Computed properties of MgZnSnGeN4 (P1)

This crystal was modelled from Zn2SnGeN4 (Pc; itself made from ZnGeN2 by substitution) by replacing 50% of the Zn by Mg in an ordered pattern.

How was it computed?
Structure relaxed by PBE in the program VASP. Also run on that structure: the hybrid HSE06@PBE (GPAW). Relaxed separately: the machine-learned potential PET-OMat-S.

Computing times, on virtual CPUs of a shared server
Method | k-points | One run
PBE (VASP) | 5×4×5 | not given
GLLB-SC (GPAW) | 5×4×5 | 8.4 min on 2 CPUs
HSE06@PBE (GPAW) | 3×2×3 | 10 min on 4 CPUs
PET-OMat-S | n/a | under 1 s on 1 CPU
One run is the wall time to compute the 16-atom cell from scratch, at fixed geometry with those k-points, plus any analysis of its bands, orbitals and charges, which differs between methods.

Where are the atoms?
The crystal is triclinic (P1). Its primitive cell in extended XYZ format, in Å:
16
Lattice="-0.0028 5.3941 -0.001 -0.0007 -0.0012 6.7457 5.7162 0.0033 -0.0006" pbc="T T T"
N 3.433 2.083 6.042
N 2.396 4.778 4.23
N 5.258 4.756 2.521
N 0.579 2.095 0.707
N 3.213 2.088 2.39
N 0.338 2.086 4.35
N 5.227 4.583 5.925
N 2.394 4.584 0.808
Zn 3.346 5.391 5.936
Zn 5.248 2.697 2.485
Mg 2.398 2.681 4.259
Mg 0.485 5.369 0.808
Ge 5.24 2.704 5.955
Ge 2.406 2.703 0.791
Sn 0.427 5.386 4.269
Sn 3.305 5.388 2.474

Mg has 4 N at 2.05 to 2.15 Å; Zn has 4 N at 2.04 to 2.15 Å; Sn has 4 N at 2.05 to 2.10 Å.

What does the calculation predict?
Band gap (eV): PBE gives 1.19, HSE06@PBE gives 2.35
Formation energy (eV/atom): PBE gives −0.255, PET-OMat-S gives −0.307
Volume per atom (Å³): PBE gives 13.00, PET-OMat-S gives 13.02
Bulk modulus (GPa): PET-OMat-S gives 134
Harmonic-mean electron mass (m_e): PBE gives 0.147
Harmonic-mean hole mass (m_e): PBE gives 0.44

In PBE the gap is direct; the valence edge is mainly N p.

What is known of its stability?
At 0 K, PET-OMat-S finds no imaginary vibration in a supercell of 32 atoms.